KSrN (P42/mmc)

KSrN was modelled from LiSrN (P42/mmc) by replacing Li by K.

We optimised the atoms and lattice with plane-wave PBE in VASP, keeping the symmetry. For comparison we relaxed it with the machine-learned potential PET-MAD-S 1.6.

Computing times, on virtual CPUs of a shared server
Method | k-points | One run
PBE (VASP) | 9×9×5 | 98 s on 1 CPU
TPSS (VASP) | 9×9×5 | 6.4 min on 1 CPU
PET-MAD-S 1.6 | n/a | under 1 s on 1 CPU
One run is the wall time to compute the 6-atom cell from scratch, at fixed geometry with those k-points, plus any analysis of its bands, orbitals and charges, which differs between methods.

The cell's proportions changed by 30% as it relaxed. A machine-learned potential finds that this structure, once disturbed, distorts and gains at least 300 meV per atom.

Property | Method and value
Formation energy (eV/atom) | PBE gives 0.332, PET-MAD-S 1.6 gives 0.233
Volume per atom (Å³) | PBE gives 27.38, PET-MAD-S 1.6 gives 26.07

It has no band gap in PBE.

At 0 K, PBE finds it unstable against strain. In PBE it is unstable against its elements.

The crystal is tetragonal (P42/mmc). Its primitive cell in extended XYZ format, in Å:
6
Lattice="4.9069 0 0 0 4.9069 0 0 0 6.8238" pbc="T T T"
K 2.453 2.453 3.412
K 2.453 2.453 0
N 0 2.453 0
N 2.453 0 3.412
Sr 0 0 5.118
Sr 0 0 1.706